Relaxed structures: InVO4

In InVO4, one In atom in 4 (site 1 of 2) was replaced by Cd or Pb. All runs used one cell of 24 atoms, in which the atoms and the lattice relaxed.

InVO4 (C2/m), relaxed in HSE06 (our DFT code):
{"group": "C2/m", "cell": {"a": 10.294, "b": 9.426, "c": 7.042, "beta": 104.66}, "sites": [["In", "4g", 0, 0.1879, 0], ["In", "4i", 0.2107, 0, 0.3691], ["O", "4i", 0.1418, 0, 0.0393], ["O", "4i", 0.2092, 0, 0.6644], ["O", "8j", 0.0479, 0.1562, 0.3138], ["O", "8j", 0.1312, 0.3504, 0.6055], ["O", "8j", 0.1397, 0.3525, 0.0269], ["V", "4h", 0, 0.2532, 0.5], ["V", "4i", 0.2258, 0.5, 0.0942]]}

Cd substituting for In (site 1 of 2) in InVO4 (C2/m), 1 in 4, spin-polarized, relaxed in HSE06 (our DFT code):
24
Lattice="5.0063 -4.8983 -0.0255 5.0063 4.8983 -0.0255 -1.8004 0 6.8185" pbc="T T T"
Cd 5.006 -3.1 -0.025
In 5.006 3.136 -0.025
O 3.994 -1.088 0.171
O 6.457 1.628 0.194
O 1.436 -0.108 0.32
V 7.019 0.102 0.484
O 7.168 -0.164 2.108
O 4.89 3.333 2.135
O 4.907 -3.472 2.182
In 1.425 -0.062 2.59
O 2.926 -1.55 2.689
O 2.952 1.421 2.679
V 4.106 -2.479 3.384
V 4.106 2.363 3.384
O 5.286 -1.55 4.078
O 5.261 1.421 4.088
In 6.787 -0.062 4.178
O 3.305 -3.472 4.585
O 3.322 3.333 4.633
O 1.044 -0.164 4.659
V 1.193 0.102 6.283
O 6.776 -0.108 6.447
O 4.218 -1.088 6.597
O 1.755 1.628 6.573

Cd substituting for In (site 1 of 2) in InVO4 (C2/m), 1 in 4, spin-polarized, relaxed in PBEsol (VASP):
24
Lattice="5.1088 -4.8326 0.037 5.1088 4.8326 0.037 -1.7505 0 6.8461" pbc="T T T"
Cd 5.109 -3.066 0.037
In 5.109 3.073 0.037
O 6.365 -1.276 0.218
O 6.499 1.508 0.244
O 1.417 -0.083 0.314
V 7.24 0.053 0.687
O 5.044 3.307 2.199
O 5.075 -3.376 2.266
O 7.494 -0.027 2.347
In 1.513 -0.038 2.549
O 3.077 -1.464 2.679
O 3.068 1.416 2.722
V 4.234 -2.407 3.46
V 4.234 2.357 3.46
O 5.39 -1.464 4.241
O 5.399 1.416 4.198
In 6.955 -0.038 4.371
O 0.974 -0.027 4.573
O 3.392 -3.376 4.654
O 3.423 3.307 4.721
V 1.228 0.053 6.233
O 7.051 -0.083 6.607
O 2.102 -1.276 6.702
O 1.968 1.508 6.677

Cd substituting for In (site 1 of 2) in InVO4 (C2/m), 1 in 4, spin-polarized, relaxed in r2SCAN (our DFT code):
24
Lattice="5.0303 -4.8951 0.0542 5.0303 4.8951 0.0542 -1.7004 0 6.8326" pbc="T T T"
Cd 5.03 -3.169 0.054
In 5.03 3.129 0.054
O 6.095 -1.229 0.327
O 1.446 -0.128 0.316
O 6.409 1.552 0.289
V 7.082 0.082 0.723
O 4.972 3.344 2.212
O 5.013 -3.438 2.274
O 7.39 0.003 2.354
In 1.505 -0.05 2.56
O 3.03 -1.512 2.693
O 3.025 1.438 2.728
V 4.18 -2.458 3.47
V 4.18 2.377 3.47
O 5.33 -1.512 4.248
O 5.335 1.438 4.213
In 6.855 -0.05 4.381
O 0.97 0.003 4.587
O 3.347 -3.438 4.667
O 3.388 3.344 4.729
V 1.278 0.082 6.218
O 2.265 -1.229 6.614
O 6.914 -0.128 6.625
O 1.951 1.552 6.652

Pb substituting for In (site 1 of 2) in InVO4 (C2/m), 1 in 4, spin-polarized, relaxed in HSE06 (our DFT code):
24
Lattice="5.1436 -4.8337 0.0442 5.1436 4.8337 0.0442 -1.7529 0 6.8566" pbc="T T T"
Pb 5.144 -2.968 0.044
In 5.144 3.005 0.044
O 6.483 -1.258 0.248
O 1.422 -0.088 0.313
O 6.598 1.508 0.27
V 7.309 0.075 0.726
O 5.083 3.282 2.216
O 5.135 -3.367 2.289
O 7.543 0.016 2.374
In 1.541 -0.073 2.559
O 3.135 -1.478 2.699
O 3.105 1.401 2.759
V 4.267 -2.401 3.473
V 4.267 2.33 3.473
O 5.399 -1.478 4.246
O 5.43 1.401 4.186
In 6.993 -0.073 4.386
O 0.992 0.016 4.571
O 3.399 -3.367 4.656
O 3.451 3.282 4.729
V 1.226 0.075 6.219
O 7.113 -0.088 6.632
O 2.052 -1.258 6.697
O 1.936 1.508 6.675

Pb substituting for In (site 1 of 2) in InVO4 (C2/m), 1 in 4, spin-polarized, relaxed in PBEsol (VASP):
24
Lattice="5.1516 -4.8429 0.0231 5.1516 4.8429 0.0231 -1.7841 0 6.8797" pbc="T T T"
Pb 5.152 -2.976 0.023
In 5.152 3.027 0.023
O 6.488 -1.234 0.12
O 6.629 1.553 0.24
O 1.409 -0.078 0.308
V 7.322 0.085 0.68
O 5.082 3.295 2.196
O 5.134 -3.399 2.274
O 7.532 -0.03 2.346
In 1.54 -0.081 2.56
O 3.116 -1.497 2.675
O 3.088 1.401 2.733
V 4.26 -2.428 3.463
V 4.26 2.344 3.463
O 5.431 1.401 4.193
O 5.403 -1.497 4.251
In 6.979 -0.081 4.366
O 0.987 -0.03 4.58
O 3.385 -3.399 4.652
O 3.437 3.295 4.73
V 1.197 0.085 6.246
O 7.11 -0.078 6.617
O 1.89 1.553 6.686
O 2.031 -1.234 6.806

Pb substituting for In (site 1 of 2) in InVO4 (C2/m), 1 in 4, spin-polarized, relaxed in r2SCAN (our DFT code):
24
Lattice="5.1426 -4.8424 0.0389 5.1426 4.8424 0.0389 -1.7598 0 6.8718" pbc="T T T"
Pb 5.143 -2.972 0.039
In 5.143 3.016 0.039
O 6.476 -1.247 0.228
O 1.415 -0.092 0.308
O 6.615 1.54 0.268
V 7.314 0.085 0.726
O 5.081 3.291 2.212
O 5.139 -3.39 2.289
O 7.554 0.01 2.385
In 1.547 -0.082 2.555
O 3.128 -1.494 2.679
O 3.093 1.4 2.744
V 4.263 -2.423 3.475
V 4.263 2.336 3.475
O 5.432 1.4 4.205
O 5.398 -1.494 4.27
In 6.979 -0.082 4.394
O 0.971 0.01 4.564
O 3.386 -3.39 4.661
O 3.444 3.291 4.738
V 1.211 0.085 6.224
O 7.111 -0.092 6.641
O 2.05 -1.247 6.721
O 1.91 1.54 6.682
